Relaxed structures: Nb5Cr

Films of Nb5Cr with (010) faces were cut to different thicknesses. Each has the bulk's composition, and bare surfaces. Indices refer to the conventional cell of the ordered crystal (Cmmm). On the cubic axes of the simpler crystal in which Cr and Nb aren't told apart, (010) is of the type {110}. The in-plane lattice was held at the bulk's, and all atoms relaxed.

The (010) surface of Nb5Cr (Cmmm), 6.7 Å film, relaxed in r2SCAN:
6
Lattice="3.24 0 0 0 4.6904 0 0 0 17.4118" pbc="T T F"
Nb 1.62 2.345 6.497
Nb 0 0 6.688
Cr 1.62 0 8.706
Nb 0 2.345 8.706
Nb 0 0 10.724
Nb 1.62 2.345 10.915

The (010) surface of Nb5Cr (Cmmm), 6.7 Å film, relaxed in PBEsol:
6
Lattice="3.2059 0 0 0 4.6184 0 0 0 17.4118" pbc="T T F"
Nb 1.603 2.309 6.509
Nb 0 0 6.668
Cr 1.603 0 8.706
Nb 0 2.309 8.706
Nb 0 0 10.744
Nb 1.603 2.309 10.903

The (010) surface of Nb5Cr (Cmmm), 13.4 Å film, relaxed in r2SCAN:
12
Lattice="3.24 0 0 0 4.6904 0 0 0 24.0945" pbc="T T F"
Nb 1.62 2.345 6.522
Nb 0 0 6.713
Cr 1.62 0 8.686
Nb 0 2.345 8.68
Nb 0 0 10.819
Nb 1.62 2.345 10.919
Nb 1.62 0 13.176
Nb 0 2.345 13.276
Nb 0 0 15.415
Cr 1.62 2.345 15.409
Nb 0 2.345 17.382
Nb 1.62 0 17.573

The (010) surface of Nb5Cr (Cmmm), 13.4 Å film, relaxed in PBEsol:
12
Lattice="3.2059 0 0 0 4.6184 0 0 0 24.0945" pbc="T T F"
Nb 1.603 2.309 6.534
Nb 0 0 6.696
Cr 1.603 0 8.686
Nb 0 2.309 8.687
Nb 0 0 10.829
Nb 1.603 2.309 10.915
Nb 1.603 0 13.18
Nb 0 2.309 13.266
Nb 0 0 15.407
Cr 1.603 2.309 15.409
Nb 0 2.309 17.399
Nb 1.603 0 17.56

The (010) surface of Nb5Cr (Cmmm), 20.0 Å film, relaxed in r2SCAN:
18
Lattice="3.24 0 0 0 4.6904 0 0 0 30.7771" pbc="T T F"
Nb 1.62 2.345 6.503
Nb 0 0 6.692
Cr 1.62 0 8.678
Nb 0 2.345 8.664
Nb 0 0 10.802
Nb 1.62 2.345 10.914
Nb 1.62 0 13.169
Nb 0 2.345 13.293
Nb 0 0 15.389
Cr 1.62 2.345 15.389
Nb 0 2.345 17.484
Nb 1.62 0 17.608
Nb 1.62 2.345 19.863
Nb 0 0 19.975
Cr 1.62 0 22.099
Nb 0 2.345 22.113
Nb 0 0 24.086
Nb 1.62 2.345 24.274

The (010) surface of Nb5Cr (Cmmm), 20.0 Å film, relaxed in PBEsol:
18
Lattice="3.2059 0 0 0 4.6184 0 0 0 30.7771" pbc="T T F"
Nb 1.603 2.309 6.527
Nb 0 0 6.688
Cr 1.603 0 8.69
Nb 0 2.309 8.684
Nb 0 0 10.827
Nb 1.603 2.309 10.92
Nb 1.603 0 13.18
Nb 0 2.309 13.281
Nb 0 0 15.389
Cr 1.603 2.309 15.389
Nb 0 2.309 17.496
Nb 1.603 0 17.597
Nb 0 0 19.95
Nb 1.603 2.309 19.857
Cr 1.603 0 22.087
Nb 0 2.309 22.093
Nb 0 0 24.089
Nb 1.603 2.309 24.25
